Crystal record: Zr5VAu2 (P-4m2)

Zr5VAu2 was derived from V3Au (Pm-3n) by replacing 83.3% of the V by Zr in an ordered pattern.

r2SCAN: meta-GGA DFT (our DFT code), gave the structure
HSE06: hybrid DFT (our DFT code), relaxed for itself
PBEsol: plane-wave DFT (our DFT code), relaxed for itself

Computing times, on virtual CPUs of a shared AMD EPYC server
Method | k-points | One run
r2SCAN (our DFT code) | 7×7×7 | 2.3 min on 1 CPU
PBEsol (our DFT code) | 7×7×7 | 80 s on 1 CPU
SCAN+rVV10 (VASP) | 7×7×7 | not given
r2SCAN+D3(BJ) (our DFT code) | 7×7×7 | 1.7 min on 1 CPU
HSE06 (our DFT code) | 6×6×6 | 2.1 min on 8 CPUs
PBEsol+DMFT (w2dynamics) | 6×6×6 | not given
One run is the wall time to compute the 8-atom cell from scratch, at fixed geometry with those k-points, plus any analysis of its bands, orbitals and charges, which differs between methods. DMFT's k-points and times are for primitive cells, which can have fewer atoms, and one run covers its bands and all the iterations of its loop.

r2SCAN tends to overstate a metal's moments. HSE06 tends to make a metal's bands too wide and its moments too large, so a GGA is often nearer to measurement. Bulk Zr5VAu2 was computed with parallel spins. At its relaxed geometry under PBEsol, the lower of two antiparallel starts ends about 15 meV per magnetic atom lower, so the moment, gap and stability given are not the ground state's. That test may not hold for r2SCAN, which finds much larger moments.

The crystal is tetragonal (P-4m2). Its primitive cell in JSON:
{"lattice_angstrom": [[5.4113, 0.0, 0.0], [0.0, 5.4821, 0.0], [0.0, 0.0, 5.4113]], "species": ["Zr", "Zr", "Zr", "Zr", "Zr", "V", "Au", "Au"], "fractional": [[0.2521, 0.0105, 0.5], [0.7479, 0.0105, 0.5], [0.5, 0.75, 0.0], [0.0, 0.4895, 0.7521], [0.0, 0.4895, 0.2479], [0.5, 0.25, 0.0], [0.0, 0.9902, 0.0], [0.5, 0.5098, 0.5]]}

At 0 K, r2SCAN finds no imaginary vibration at the zone centre. Its r2SCAN energy of mixing from V3Au and Zr3Au in the Pm-3n structure is +7 meV/atom.

Method | Formation energy (eV/atom) | Spin moment per atom (μB) | Volume per atom (Å³) | Bulk modulus (GPa)
r2SCAN | −0.325 | 0.25 | 20.07 | n/a
HSE06 | −0.345 | 0.21 | 20.06 | n/a
PBEsol | −0.303 | 0.08 | 19.19 | 136

It has no band gap in r2SCAN, and the states at the Fermi level are mainly Zr d. It has none in HSE06 either. Dynamical mean-field theory (PBEsol+DMFT in w2dynamics; U = 4.9 eV and J = 0.64 eV on V d) describes the paramagnet at 600 K. Such results depend on U and J. The paramagnet is a metal whose quasiparticles are damped, so its mass enhancement is rough. It has a mass enhancement of 2.0 and unscreened d moments of up to 1.7 μB.